Relaxed structures: RbHg2F5

In RbHg2F5, one Hg atom in 10 was replaced by Cu or Ga. All runs used one cell of 40 atoms, in which the atoms and the lattice relaxed.

RbHg2F5 (Immm), relaxed in r2SCAN:
{"group": "Immm", "cell": {"a": 3.63, "b": 5.909, "c": 11.944}, "sites": [["F", "2d", 0, 0.5, 0], ["F", "8l", 0, 0.2637, 0.3422], ["Hg", "4j", 0, 0.5, 0.1864], ["Rb", "2a", 0, 0, 0]]}

RbHg2F5 (Immm), relaxed in PBEsol:
{"group": "Immm", "cell": {"a": 3.636, "b": 5.881, "c": 11.916}, "sites": [["F", "2d", 0, 0.5, 0], ["F", "8l", 0, 0.2637, 0.3424], ["Hg", "4j", 0, 0.5, 0.1866], ["Rb", "2a", 0, 0, 0]]}

RbHg2F5 (Immm), relaxed in r2SCAN+D3(BJ)-ATM:
{"group": "Immm", "cell": {"a": 3.611, "b": 5.898, "c": 11.908}, "sites": [["F", "2d", 0, 0.5, 0], ["F", "8l", 0, 0.2645, 0.3427], ["Hg", "4j", 0, 0.5, 0.1865], ["Rb", "2a", 0, 0, 0]]}

Cu substituting for Hg in RbHg2F5 (Immm), 1 in 10, spin-polarized, relaxed in r2SCAN:
40
Lattice="5.4214 2.9405 -5.93 5.4414 3.0639 6.0134 7.1376 -5.8025 -0.0456" pbc="T T T"
F 10.827 -1.52 -4.121
F 7.207 1.569 -4.061
Hg 9 0.014 -3.693
F 8.511 -3.969 -2.197
Hg 10.708 -2.852 -2.244
Hg 7.215 3.003 -2.194
Hg 10.864 3.057 -2.144
Cu 7.125 -2.63 -2.037
F 12.559 -1.271 -1.883
F 5.419 1.366 -1.856
F 9.057 1.539 -1.882
F 5.6 -1.441 -1.816
F 9.045 -1.172 -1.809
F 12.64 1.551 -1.836
F 9.059 4.608 -1.832
F 7.137 -2.894 -0.163
F 10.625 -3.036 -0.074
Rb 7.261 0.138 0.045
Rb 10.819 0.116 0.04
Rb 14.39 0.126 0.047
F 7.36 2.971 0.004
Rb 3.659 -0.026 0.054
F 10.938 3.012 0.093
F 14.368 3.059 0.118
F 12.506 -1.465 1.536
F 8.945 -4.371 1.84
F 8.919 -1.284 1.844
F 5.424 -1.37 1.864
F 5.461 1.386 1.92
F 9.087 1.548 2.008
F 9.024 4.564 2.009
Hg 7.172 -2.845 2.164
Hg 10.77 -2.782 2.18
F 12.66 1.245 2.213
Hg 7.158 3.104 2.244
Hg 10.895 3.059 2.308
Hg 9.036 0.132 3.789
F 10.818 -1.296 3.992
F 7.292 1.83 4.133
Rb 12.571 -2.671 5.88

Cu substituting for Hg in RbHg2F5 (Immm), 1 in 10, spin-polarized, relaxed in PBEsol:
40
Lattice="5.4482 2.9499 -5.9138 5.4671 3.0805 5.9992 7.1365 -5.7633 -0.0501" pbc="T T T"
F 10.873 -1.486 -4.115
F 7.233 1.602 -4.056
Hg 9.037 0.052 -3.685
F 8.531 -3.911 -2.195
Hg 10.742 -2.801 -2.245
Hg 7.246 3.018 -2.194
Hg 10.909 3.085 -2.141
Cu 7.166 -2.564 -2.035
F 12.602 -1.217 -1.876
F 5.443 1.376 -1.854
F 9.094 1.574 -1.88
F 5.63 -1.412 -1.818
F 9.09 -1.115 -1.798
F 12.673 1.604 -1.824
F 9.11 4.601 -1.827
F 7.141 -2.88 -0.179
F 10.659 -3.021 -0.085
Rb 7.282 0.179 0.042
Rb 10.852 0.157 0.043
Rb 14.424 0.175 0.048
F 7.374 2.995 0.004
Rb 3.673 -0.022 0.057
F 10.979 3.029 0.103
F 14.421 3.112 0.126
F 12.508 -1.42 1.557
F 8.951 -4.318 1.824
F 5.447 -1.348 1.844
F 8.922 -1.251 1.812
F 5.492 1.406 1.916
F 9.121 1.58 2.005
F 9.045 4.582 2.006
Hg 7.184 -2.808 2.158
Hg 10.773 -2.745 2.172
F 12.723 1.3 2.203
Hg 7.181 3.128 2.245
Hg 10.937 3.103 2.303
Hg 9.055 0.17 3.77
F 10.742 -1.318 4.018
F 7.33 1.863 4.13
Rb 12.586 -2.608 5.842

Cu substituting for Hg in RbHg2F5 (Immm), 1 in 10, spin-polarized, relaxed in r2SCAN+D3(BJ)-ATM:
40
Lattice="5.3883 2.9279 -5.9128 5.4096 3.0488 5.9964 7.1066 -5.7969 -0.0435" pbc="T T T"
F 10.764 -1.527 -4.115
F 7.167 1.564 -4.057
Hg 8.946 0.002 -3.679
F 8.473 -3.983 -2.18
Hg 10.653 -2.86 -2.237
Hg 7.172 2.988 -2.189
Hg 10.801 3.037 -2.141
Cu 7.089 -2.638 -2.027
F 12.489 -1.28 -1.87
F 9.005 1.513 -1.868
F 5.569 -1.441 -1.803
F 8.986 -1.191 -1.797
F 5.387 1.354 -1.844
F 12.569 1.522 -1.825
F 9.007 4.594 -1.817
F 7.103 -2.897 -0.154
F 10.568 -3.035 -0.069
Rb 7.219 0.128 0.047
Rb 10.76 0.104 0.039
Rb 14.316 0.112 0.045
F 7.325 2.956 0.002
Rb 3.633 -0.026 0.051
F 10.882 2.993 0.091
F 14.283 3.031 0.117
F 12.451 -1.465 1.525
F 8.905 -4.375 1.833
F 8.875 -1.285 1.84
F 5.391 -1.364 1.854
F 5.427 1.378 1.906
F 9.033 1.531 1.993
F 8.982 4.549 1.991
Hg 7.135 -2.847 2.161
Hg 10.721 -2.784 2.178
F 12.589 1.22 2.204
Hg 7.12 3.089 2.237
Hg 10.837 3.034 2.303
Hg 8.988 0.121 3.779
F 10.782 -1.298 3.983
F 7.251 1.816 4.126
Rb 12.51 -2.688 5.872

Ga substituting for Hg in RbHg2F5 (Immm), 1 in 10, relaxed in r2SCAN:
{"group": "C2", "cell": {"a": 12.21, "b": 12.196, "c": 9.279, "beta": 111.67}, "sites": [["F", "2a", 0, 0.1976, 0], ["F", "4c", 0.0035, 0.0394, 0.2503], ["F", "4c", 0.0152, 0.3634, 0.2069], ["F", "4c", 0.0967, 0.8507, 0.1454], ["F", "4c", 0.098, 0.704, 0.4094], ["F", "4c", 0.1014, 0.5354, 0.6601], ["F", "4c", 0.1015, 0.5597, 0.1468], ["F", "4c", 0.1159, 0.8602, 0.6754], ["F", "4c", 0.1627, 0.3626, 0.0548], ["F", "4c", 0.1826, 0.3593, 0.522], ["F", "4c", 0.1861, 0.2092, 0.8034], ["F", "4c", 0.1867, 0.0448, 0.5343], ["F", "4c", 0.2078, 0.0354, 0.0578], ["Ga", "2a", 0, 0.348, 0], ["Hg", "2a", 0, 0.0025, 0], ["Hg", "4c", 0.0987, 0.8861, 0.4036], ["Hg", "4c", 0.1035, 0.5182, 0.3936], ["Hg", "4c", 0.1977, 0.3859, 0.7931], ["Hg", "4c", 0.2041, 0.0191, 0.8003], ["Rb", "2b", 0, 0.1981, 0.5], ["Rb", "4c", 0.0979, 0.6985, 0.8994], ["Rb", "4c", 0.206, 0.195, 0.3043]]}

Ga substituting for Hg in RbHg2F5 (Immm), 1 in 10, relaxed in PBEsol:
{"group": "C2", "cell": {"a": 12.22, "b": 12.18, "c": 9.283, "beta": 112.04}, "sites": [["F", "2a", 0, 0.1966, 0], ["F", "4c", 0.0025, 0.0389, 0.249], ["F", "4c", 0.0158, 0.3636, 0.2079], ["F", "4c", 0.0965, 0.8502, 0.1459], ["F", "4c", 0.0983, 0.7039, 0.4098], ["F", "4c", 0.1009, 0.5355, 0.6607], ["F", "4c", 0.103, 0.5607, 0.1478], ["F", "4c", 0.1155, 0.8601, 0.6747], ["F", "4c", 0.1636, 0.3622, 0.0559], ["F", "4c", 0.1825, 0.3598, 0.5216], ["F", "4c", 0.1854, 0.21, 0.8019], ["F", "4c", 0.1856, 0.0451, 0.5328], ["F", "4c", 0.208, 0.0348, 0.0573], ["Ga", "2a", 0, 0.3478, 0], ["Hg", "2a", 0, 0.0016, 0], ["Hg", "4c", 0.0986, 0.8861, 0.4033], ["Hg", "4c", 0.1043, 0.5183, 0.3942], ["Hg", "4c", 0.1976, 0.3861, 0.7932], ["Hg", "4c", 0.2038, 0.0191, 0.7995], ["Rb", "2b", 0, 0.1983, 0.5], ["Rb", "4c", 0.0971, 0.6982, 0.8993], ["Rb", "4c", 0.2065, 0.1953, 0.3048]]}

Ga substituting for Hg in RbHg2F5 (Immm), 1 in 10, relaxed in r2SCAN+D3(BJ)-ATM:
{"group": "C2", "cell": {"a": 12.155, "b": 12.154, "c": 9.239, "beta": 111.53}, "sites": [["F", "2a", 0, 0.198, 0], ["F", "4c", 0.004, 0.0402, 0.2513], ["F", "4c", 0.0148, 0.3629, 0.2078], ["F", "4c", 0.0963, 0.8503, 0.1448], ["F", "4c", 0.0979, 0.704, 0.4089], ["F", "4c", 0.0997, 0.5583, 0.1445], ["F", "4c", 0.102, 0.5363, 0.66], ["F", "4c", 0.1163, 0.8597, 0.676], ["F", "4c", 0.1634, 0.3623, 0.0548], ["F", "4c", 0.1826, 0.3587, 0.5219], ["F", "4c", 0.1867, 0.2087, 0.804], ["F", "4c", 0.1868, 0.0454, 0.5346], ["F", "4c", 0.2078, 0.0364, 0.0586], ["Ga", "2a", 0, 0.3489, 0], ["Hg", "2a", 0, 0.0028, 0], ["Hg", "4c", 0.0986, 0.8863, 0.4037], ["Hg", "4c", 0.1032, 0.5181, 0.3932], ["Hg", "4c", 0.1979, 0.3861, 0.7928], ["Hg", "4c", 0.2044, 0.0189, 0.8009], ["Rb", "2b", 0, 0.1981, 0.5], ["Rb", "4c", 0.0986, 0.6987, 0.8997], ["Rb", "4c", 0.2057, 0.195, 0.3042]]}
